Relaxed structures: CdSnS2

In CdSnS2, every Cd atom was replaced by Mg, Zn or Hg. Each began in the structure of CdSnS2, and the atoms and the lattice relaxed within its symmetry.

HgSnS2 (P-6m2), unstable to distortion according to a learned potential, relaxed in rev-vdW-DF2 (VASP):
{"group": "P-6m2", "cell": {"a": 4.126, "c": 16.566}, "sites": [["Hg", "2g", 0, 0, 0.0957], ["S", "2g", 0, 0, 0.3044], ["S", "2h", "1/3", "2/3", 0.1292], ["Sn", "2i", "2/3", "1/3", 0.3811]]}

ZnSnS2 (P-6m2), held on the lattice of CdSnS2, relaxed in rev-vdW-DF2 (VASP):
{"group": "P-6m2", "cell": {"a": 4.129, "c": 16.5}, "sites": [["S", "2g", 0, 0, 0.2997], ["S", "2h", "1/3", "2/3", 0.1248], ["Sn", "2i", "2/3", "1/3", 0.3773], ["Zn", "2g", 0, 0, 0.1332]]}
